Relaxed structures: RhCu2Zn5

One point defect at a time was put into RhCu2Zn5: Zn vacancy (next to 4 Rh and 8 Zn); Rh-on-Zn antisite (next to 4 Rh and 8 Zn); Rh vacancy. The perfect cell has 32 atoms. Its lattice was held, and the atoms relaxed.

A neutral Zn vacancy (next to 4 Rh and 8 Zn) in RhCu2Zn5 (C2/m), 32-atom cell, relaxed in r2SCAN:
{"group": "C2/m", "cell": {"a": 10.785, "b": 10.785, "c": 7.616, "beta": 110.73}, "sites": [["Cu", "4i", 0.1204, 0.5, 0.5013], ["Cu", "4i", 0.137, 0, 0.5151], ["Cu", "8j", 0.1224, 0.2566, 0.4884], ["Rh", "4g", 0, 0.2367, 0], ["Rh", "4i", 0.235, 0, 0.993], ["Zn", "2a", 0, 0, 0], ["Zn", "4e", 0.25, 0.25, 0], ["Zn", "8j", 0.0574, 0.1266, 0.7287], ["Zn", "8j", 0.0625, 0.3799, 0.7609], ["Zn", "8j", 0.1791, 0.3789, 0.2393], ["Zn", "8j", 0.1934, 0.1249, 0.2659]]}

A neutral Zn vacancy (next to 4 Rh and 8 Zn) in RhCu2Zn5 (C2/m), 32-atom cell, relaxed in PBEsol:
{"group": "C2/m", "cell": {"a": 10.685, "b": 10.685, "c": 7.648, "beta": 110.44}, "sites": [["Cu", "4i", 0.121, 0.5, 0.5019], ["Cu", "4i", 0.1354, 0, 0.5133], ["Cu", "8j", 0.1225, 0.2557, 0.4896], ["Rh", "4g", 0, 0.2379, 0], ["Rh", "4i", 0.2365, 0, 0.994], ["Zn", "2a", 0, 0, 0], ["Zn", "4e", 0.25, 0.25, 0], ["Zn", "8j", 0.058, 0.1265, 0.7307], ["Zn", "8j", 0.0621, 0.3798, 0.7599], ["Zn", "8j", 0.1798, 0.3788, 0.2408], ["Zn", "8j", 0.1931, 0.1251, 0.2649]]}

A neutral Rh-on-Zn antisite (next to 4 Rh and 8 Zn) in RhCu2Zn5 (C2/m), 32-atom cell, relaxed in r2SCAN:
{"group": "C2/m", "cell": {"a": 10.785, "b": 10.785, "c": 7.616, "beta": 110.73}, "sites": [["Cu", "4i", 0.1231, 0.5, 0.5031], ["Cu", "4i", 0.1316, 0, 0.5116], ["Cu", "8j", 0.1236, 0.2533, 0.4939], ["Rh", "2b", 0, 0.5, 0], ["Rh", "4g", 0, 0.2359, 0], ["Rh", "4i", 0.2348, 0, 0.9955], ["Zn", "2a", 0, 0, 0], ["Zn", "4e", 0.25, 0.25, 0], ["Zn", "8j", 0.0578, 0.1262, 0.7322], ["Zn", "8j", 0.0624, 0.377, 0.7526], ["Zn", "8j", 0.1845, 0.3759, 0.2476], ["Zn", "8j", 0.1925, 0.125, 0.2659]]}

A neutral Rh-on-Zn antisite (next to 4 Rh and 8 Zn) in RhCu2Zn5 (C2/m), 32-atom cell, relaxed in PBEsol:
{"group": "C2/m", "cell": {"a": 10.685, "b": 10.685, "c": 7.648, "beta": 110.44}, "sites": [["Cu", "4i", 0.1234, 0.5, 0.5033], ["Cu", "4i", 0.1309, 0, 0.5103], ["Cu", "8j", 0.1237, 0.253, 0.4946], ["Rh", "2b", 0, 0.5, 0], ["Rh", "4g", 0, 0.2366, 0], ["Rh", "4i", 0.2357, 0, 0.9963], ["Zn", "2a", 0, 0, 0], ["Zn", "4e", 0.25, 0.25, 0], ["Zn", "8j", 0.0581, 0.126, 0.7333], ["Zn", "8j", 0.0621, 0.3769, 0.7522], ["Zn", "8j", 0.1847, 0.376, 0.2481], ["Zn", "8j", 0.1921, 0.1251, 0.2651]]}

A neutral Rh vacancy in RhCu2Zn5 (C2/m), 32-atom cell, relaxed in r2SCAN:
{"group": "C2/m", "cell": {"a": 10.785, "b": 10.785, "c": 7.616, "beta": 110.73}, "sites": [["Cu", "4i", 0.1206, 0, 0.4867], ["Cu", "4i", 0.1244, 0.5, 0.4925], ["Cu", "8j", 0.1259, 0.249, 0.5029], ["Rh", "2b", 0, 0.5, 0], ["Rh", "4e", 0.25, 0.25, 0], ["Zn", "4g", 0, 0.2522, 0], ["Zn", "4i", 0.2476, 0.5, 0.9986], ["Zn", "8j", 0.0602, 0.3748, 0.7385], ["Zn", "8j", 0.0608, 0.1232, 0.7438], ["Zn", "8j", 0.1885, 0.1241, 0.2577], ["Zn", "8j", 0.1916, 0.3758, 0.2602]]}

A neutral Rh vacancy in RhCu2Zn5 (C2/m), 32-atom cell, relaxed in PBEsol:
{"group": "C2/m", "cell": {"a": 10.685, "b": 10.685, "c": 7.648, "beta": 110.44}, "sites": [["Cu", "4i", 0.1212, 0, 0.4878], ["Cu", "4i", 0.1242, 0.5, 0.493], ["Cu", "8j", 0.1258, 0.2492, 0.5026], ["Rh", "2b", 0, 0.5, 0], ["Rh", "4e", 0.25, 0.25, 0], ["Zn", "4g", 0, 0.2509, 0], ["Zn", "4i", 0.2489, 0.5, 0.9991], ["Zn", "8j", 0.0604, 0.3749, 0.7394], ["Zn", "8j", 0.0607, 0.1233, 0.7435], ["Zn", "8j", 0.1884, 0.1241, 0.2575], ["Zn", "8j", 0.1913, 0.3757, 0.2598]]}
